Relaxed structures: LuCuS2

Films of LuCuS2 with (11-20) faces were cut to different thicknesses. Each has the bulk's composition, and bare surfaces. The in-plane lattice was held at the bulk's, and all atoms relaxed.

The (11-20) surface of LuCuS2 (P3m1), 3.8 Å film, relaxed in PBEsol (VASP):
8
Lattice="5.9969 0 0 0 6.5869 0 0 0 14.9014" pbc="T T F"
S 1.414 1.393 6.175
S 4.454 5.391 6.479
Cu 3.373 0.748 6.991
Lu 0.097 3.445 7.003
Lu 0.097 0.152 7.898
Cu 3.373 4.042 7.91
S 4.454 2.098 8.423
S 1.414 4.687 8.727

The (11-20) surface of LuCuS2 (P3m1), 5.7 Å film, relaxed in PBEsol (VASP):
12
Lattice="5.9969 0 0 0 6.5869 0 0 0 16.8029" pbc="T T F"
S 1.332 1.278 6.351
S 4.569 5.503 6.458
Lu 5.96 3.361 6.68
Cu 3.308 0.632 7.064
Lu 0.084 0.098 8.401
S 4.365 2.265 8.401
S 1.476 4.439 8.401
Cu 3.746 4.585 8.401
Cu 3.308 0.632 9.739
Lu 5.96 3.361 10.123
S 4.569 5.503 10.345
S 1.332 1.278 10.452

The (11-20) surface of LuCuS2 (P3m1), 7.6 Å film, relaxed in PBEsol (VASP):
16
Lattice="5.9969 0 0 0 6.5869 0 0 0 18.7043" pbc="T T F"
S 1.334 1.271 6.287
S 4.475 5.441 6.471
Lu 5.979 3.358 6.777
Cu 3.343 0.702 7.01
Lu 0.048 0.086 8.186
S 4.377 2.207 8.391
Cu 3.687 4.438 8.353
S 1.431 4.453 8.481
S 1.431 1.16 10.224
S 4.377 5.5 10.313
Cu 3.687 1.145 10.352
Lu 0.048 3.38 10.519
Cu 3.343 3.995 11.695
Lu 5.979 0.065 11.927
S 4.475 2.148 12.233
S 1.334 4.564 12.417
